Relaxed structures: Na2NiCrF7

Biaxial strain was applied to Na2NiCrF7 in the (001) plane. Positive strain is tensile. The atoms and the rest of the lattice relaxed, so that the only stress is the imposed one.

Na2NiCrF7 (Imma), -0.5% biaxial strain in the (001) plane, spin-polarized, relaxed in r2SCAN (VASP):
{"group": "Imma", "cell": {"a": 7.105, "b": 10.146, "c": 7.409}, "sites": [["Cr", "4b", 0, 0, 0.5], ["F", "4e", 0, 0.25, 0.1418], ["F", "8h", 0, 0.0905, 0.7294], ["F", "16j", 0.2008, 0.1161, 0.4381], ["Na", "4a", 0, 0, 0], ["Na", "4d", 0.25, 0.25, 0.75], ["Ni", "4c", 0.25, 0.25, 0.25]]}

Na2NiCrF7 (Imma), -0.5% biaxial strain in the (001) plane, spin-polarized, relaxed in PBEsol (VASP):
{"group": "Imma", "cell": {"a": 7.104, "b": 10.137, "c": 7.426}, "sites": [["Cr", "4b", 0, 0, 0.5], ["F", "4e", 0, 0.25, 0.1413], ["F", "8h", 0, 0.091, 0.7273], ["F", "16j", 0.2004, 0.116, 0.4368], ["Na", "4a", 0, 0, 0], ["Na", "4d", 0.25, 0.25, 0.75], ["Ni", "4c", 0.25, 0.25, 0.25]]}

Na2NiCrF7 (Imma), -1% biaxial strain in the (001) plane, spin-polarized, relaxed in r2SCAN (VASP):
{"group": "Imma", "cell": {"a": 7.069, "b": 10.095, "c": 7.439}, "sites": [["Cr", "4b", 0, 0, 0.5], ["F", "4e", 0, 0.25, 0.1416], ["F", "8h", 0, 0.0902, 0.7292], ["F", "16j", 0.2016, 0.1164, 0.4386], ["Na", "4a", 0, 0, 0], ["Na", "4d", 0.25, 0.25, 0.75], ["Ni", "4c", 0.25, 0.25, 0.25]]}

Na2NiCrF7 (Imma), -1% biaxial strain in the (001) plane, spin-polarized, relaxed in PBEsol (VASP):
{"group": "Imma", "cell": {"a": 7.069, "b": 10.086, "c": 7.457}, "sites": [["Cr", "4b", 0, 0, 0.5], ["F", "4e", 0, 0.25, 0.1411], ["F", "8h", 0, 0.0907, 0.727], ["F", "16j", 0.2012, 0.1163, 0.4372], ["Na", "4a", 0, 0, 0], ["Na", "4d", 0.25, 0.25, 0.75], ["Ni", "4c", 0.25, 0.25, 0.25]]}

Na2NiCrF7 (Imma), -1.5% biaxial strain in the (001) plane, spin-polarized, relaxed in r2SCAN (VASP):
{"group": "Imma", "cell": {"a": 7.033, "b": 10.044, "c": 7.47}, "sites": [["Cr", "4b", 0, 0, 0.5], ["F", "4e", 0, 0.25, 0.1415], ["F", "8h", 0, 0.0899, 0.7289], ["F", "16j", 0.2024, 0.1167, 0.439], ["Na", "4a", 0, 0, 0], ["Na", "4d", 0.25, 0.25, 0.75], ["Ni", "4c", 0.25, 0.25, 0.25]]}

Na2NiCrF7 (Imma), -1.5% biaxial strain in the (001) plane, spin-polarized, relaxed in PBEsol (VASP):
{"group": "Imma", "cell": {"a": 7.033, "b": 10.035, "c": 7.488}, "sites": [["Cr", "4b", 0, 0, 0.5], ["F", "4e", 0, 0.25, 0.1409], ["F", "8h", 0, 0.0904, 0.7267], ["F", "16j", 0.202, 0.1165, 0.4376], ["Na", "4a", 0, 0, 0], ["Na", "4d", 0.25, 0.25, 0.75], ["Ni", "4c", 0.25, 0.25, 0.25]]}

Na2NiCrF7 (Imma), -1.5% biaxial strain in the (001) plane, other dimensions held, spin-polarized, relaxed in r2SCAN (VASP):
{"group": "Imma", "cell": {"a": 7.033, "b": 10.044, "c": 7.38}, "sites": [["Cr", "4b", 0, 0, 0.5], ["F", "4e", 0, 0.25, 0.1398], ["F", "8h", 0, 0.0906, 0.7304], ["F", "16j", 0.2027, 0.1167, 0.4398], ["Na", "4a", 0, 0, 0], ["Na", "4d", 0.25, 0.25, 0.75], ["Ni", "4c", 0.25, 0.25, 0.25]]}

Na2NiCrF7 (Imma), -1.5% biaxial strain in the (001) plane, other dimensions held, spin-polarized, relaxed in PBEsol (VASP):
{"group": "Imma", "cell": {"a": 7.033, "b": 10.035, "c": 7.394}, "sites": [["Cr", "4b", 0, 0, 0.5], ["F", "4e", 0, 0.25, 0.1393], ["F", "8h", 0, 0.091, 0.7284], ["F", "16j", 0.2023, 0.1165, 0.4387], ["Na", "4a", 0, 0, 0], ["Na", "4d", 0.25, 0.25, 0.75], ["Ni", "4c", 0.25, 0.25, 0.25]]}
